Relaxed structures: Ti2V2Ir

Films of Ti2V2Ir were cut with (110) or (101) faces. Each has the bulk's composition, and bare surfaces. Indices refer to the conventional cell of the ordered crystal (I4/mmm). The in-plane lattice was held at the bulk's, and all atoms relaxed.

Ti2V2Ir (I4/mmm), relaxed in PBEsol (VASP):
{"group": "I4/mmm", "cell": {"a": 3.031, "c": 15.367}, "sites": [["Ir", "2a", 0, 0, 0], ["Ti", "4e", 0, 0, 0.397], ["V", "4e", 0, 0, 0.2067]]}

The (110) surface of Ti2V2Ir (I4/mmm), 8.6 Å film, relaxed in r2SCAN (VASP):
20
Lattice="4.331 0 0 -2.1655 7.7375 0 0 0 19.4303" pbc="T T F"
Ti 0 1.488 6.414
Ti 2.165 6.25 6.414
Ir 2.165 0 6.607
V 2.165 3.281 6.597
V 0 4.456 6.597
Ir 0 0 8.627
Ti 2.165 1.58 8.621
V 0 3.187 8.606
V 2.165 4.551 8.606
Ti 0 6.158 8.621
Ir 2.165 0 10.803
Ti 0 1.58 10.809
V 2.165 3.187 10.825
V 0 4.551 10.825
Ti 2.165 6.158 10.809
Ir 0 0 12.824
V 0 3.281 12.833
V 2.165 4.456 12.833
Ti 2.165 1.488 13.017
Ti 0 6.25 13.017

The (110) surface of Ti2V2Ir (I4/mmm), 8.6 Å film, relaxed in PBEsol (VASP):
20
Lattice="4.2869 0 0 -2.1434 7.6835 0 0 0 19.4303" pbc="T T F"
Ti 0 1.486 6.447
Ti 2.143 6.198 6.447
Ir 2.143 0 6.628
V 2.143 3.224 6.643
V 0 4.46 6.643
Ir 0 0 8.636
Ti 2.143 1.571 8.633
V 0 3.16 8.622
V 2.143 4.524 8.622
Ti 0 6.112 8.633
Ir 2.143 0 10.795
Ti 0 1.571 10.798
V 2.143 3.16 10.808
V 0 4.524 10.808
Ti 2.143 6.112 10.798
Ir 0 0 12.803
V 0 3.224 12.787
V 2.143 4.46 12.787
Ti 2.143 1.486 12.983
Ti 0 6.198 12.983

The (101) surface of Ti2V2Ir (I4/mmm), 11.9 Å film, relaxed in r2SCAN (VASP):
20
Lattice="3.0624 0 0 -1.5312 7.8875 0 0 0 24.2831" pbc="T T F"
Ti 1.531 1.144 6.497
V 1.531 4.099 7.165
Ir 1.531 7.508 7.685
V 0 2.605 8.214
Ti 0 5.533 8.752
Ti 1.531 0.714 9.501
V 1.531 3.644 9.944
Ir 1.531 6.715 10.653
V 0 1.995 11.299
Ti 0 4.859 11.796
Ti 1.531 0.075 12.488
V 1.531 2.939 12.984
Ir 1.531 6.106 13.63
V 0 1.289 14.339
Ti 0 4.22 14.782
Ti 0 7.288 15.531
V 1.531 2.328 16.069
Ir 1.531 5.313 16.598
V 0 0.834 17.119
Ti 0 3.79 17.786

The (101) surface of Ti2V2Ir (I4/mmm), 11.9 Å film, relaxed in PBEsol (VASP):
20
Lattice="3.0313 0 0 -1.5156 7.8316 0 0 0 24.2831" pbc="T T F"
Ti 1.516 1.152 6.546
V 1.516 4.086 7.207
Ir 1.516 7.43 7.709
V 0 2.572 8.24
Ti 0 5.481 8.791
Ti 1.516 0.702 9.51
V 1.516 3.611 9.969
Ir 1.516 6.657 10.667
V 0 1.965 11.294
Ti 0 4.815 11.808
Ti 1.516 0.083 12.475
V 1.516 2.933 12.989
Ir 1.516 6.073 13.616
V 0 1.288 14.315
Ti 0 4.197 14.773
Ti 0 7.249 15.492
V 1.516 2.327 16.043
Ir 1.516 5.3 16.574
V 0 0.812 17.077
Ti 0 3.746 17.737
